Relaxed structures: CuS

The crystal structure of CuS was changed from C2/m to zinc blende, NiAs type or wurtzite. The composition was held, and the atoms and the lattice relaxed within each structure's symmetry.

CuS (C2/m), unstable to distortion according to a learned potential, relaxed in r2SCAN (our DFT code):
{"group": "C2/m", "cell": {"a": 6.568, "b": 3.385, "c": 6.095, "beta": 113.18}, "sites": [["Cu", "2a", 0, 0, 0], ["Cu", "2d", 0, 0.5, 0.5], ["S", "4i", 0.1775, 0, 0.7519]]}

CuS (F-43m), relaxed in TM (VASP):
{"group": "F-43m", "cell": {"a": 5.148}, "sites": [["Cu", "4a", 0, 0, 0], ["S", "4d", 0.25, 0.25, 0.75]]}

CuS (P63/mmc), unstable to distortion according to a learned potential, relaxed in r2SCAN (our DFT code):
{"group": "P6_3/mmc", "cell": {"a": 3.553, "c": 5.369}, "sites": [["Cu", "2a", 0, 0, 0], ["S", "2c", "1/3", "2/3", 0.25]]}

CuS (P63/mmc), unstable to distortion according to a learned potential, relaxed in TM (VASP):
{"group": "P6_3/mmc", "cell": {"a": 3.544, "c": 5.259}, "sites": [["Cu", "2a", 0, 0, 0], ["S", "2c", "1/3", "2/3", 0.25]]}

CuS (P63mc), relaxed in r2SCAN (our DFT code):
{"group": "P6_3mc", "cell": {"a": 3.58, "c": 6.204}, "sites": [["Cu", "2b", "1/3", "2/3", 0.0082], ["S", "2b", "1/3", "2/3", 0.3678]]}

CuS (P63mc), relaxed in PBEsol (our DFT code):
{"group": "P6_3mc", "cell": {"a": 3.541, "c": 6.18}, "sites": [["Cu", "2b", "1/3", "2/3", 0.0091], ["S", "2b", "1/3", "2/3", 0.3669]]}

CuS (P63mc), relaxed in TM (VASP):
{"group": "P6_3mc", "cell": {"a": 3.529, "c": 6.273}, "sites": [["Cu", "2b", "1/3", "2/3", 0.0118], ["S", "2b", "1/3", "2/3", 0.3642]]}
